Relaxed structures: Cu3TaS4

The amount of Cl in Cu3TaS4 was varied, by putting it in place of one S atom in cells of 32, 16 and 8 atoms. In each cell the atoms and the lattice relaxed.

Cu3TaS4 (P-43m), relaxed in PBEsol (VASP):
{"group": "P-43m", "cell": {"a": 5.436}, "sites": [["Cu", "3d", 0, 0, 0.5], ["S", "4e", 0.2448, 0.2448, 0.2448], ["Ta", "1a", 0, 0, 0]]}

Cl substituting for S in Cu3TaS4 (P-43m), 6.25% Cl, spin-polarized, relaxed in PBEsol (VASP):
{"group": "R3m", "cell": {"a": 15.412, "c": 9.416}, "sites": [["Cl", "3a", 0, 0, 0.7643], ["Cu", "9b", 0.094, 0.188, 0.6464], ["Cu", "9b", 0.1655, 0.0828, 0.3356], ["Cu", "18c", 0.0004, 0.2486, 0.0011], ["S", "9b", 0.0004, 0.5002, 0.748], ["S", "9b", 0.0802, 0.1604, 0.4145], ["S", "9b", 0.1686, 0.0843, 0.0871], ["S", "18c", 0.0049, 0.254, 0.7519], ["Ta", "3a", 0, 0, 0.5138], ["Ta", "9b", 0.1677, 0.3353, 0.8365]]}

Cl substituting for S in Cu3TaS4 (P-43m), 12.5% Cl, spin-polarized, relaxed in PBEsol (VASP):
{"group": "R3m", "cell": {"a": 7.672, "c": 19.037}, "sites": [["Cl", "3a", 0, 0, 0.8678], ["Cu", "9b", 0.002, 0.501, 0.7474], ["Cu", "9b", 0.0646, 0.5323, 0.264], ["S", "3a", 0, 0, 0.3729], ["S", "9b", 0.1698, 0.3396, 0.2044], ["S", "9b", 0.1734, 0.3468, 0.7089], ["Ta", "3a", 0, 0, 0.4944], ["Ta", "3a", 0, 0, 0.9907]]}

Cl substituting for S in Cu3TaS4 (P-43m), 25% Cl, relaxed in PBEsol (VASP):
{"group": "R3m", "cell": {"a": 7.571, "c": 9.771}, "sites": [["Cl", "3a", 0, 0, 0.7338], ["Cu", "9b", 0.2044, 0.4089, 0.8569], ["S", "9b", 0.0055, 0.5028, 0.74], ["Ta", "3a", 0, 0, 0.9754]]}

Cl substituting for S in Cu3TaS4 (P-43m), 25% Cl, relaxed in PBE (ABINIT):
{"group": "R3m", "cell": {"a": 7.985, "c": 9.938}, "sites": [["Cl", "3a", 0, 0, 0.7387], ["Cu", "9b", 0.2138, 0.4276, 0.8604], ["S", "9b", 0.0195, 0.5097, 0.7346], ["Ta", "3a", 0, 0, 0.9764]]}

Cl substituting for S in Cu3TaS4 (P-43m), 25% Cl, relaxed in rSCAN (GPAW):
{"group": "R3m", "cell": {"a": 7.723, "c": 9.993}, "sites": [["Cl", "3a", 0, 0, 0.7406], ["Cu", "9b", 0.2125, 0.4251, 0.8597], ["S", "9b", 0.0108, 0.5054, 0.7344], ["Ta", "3a", 0, 0, 0.9769]]}
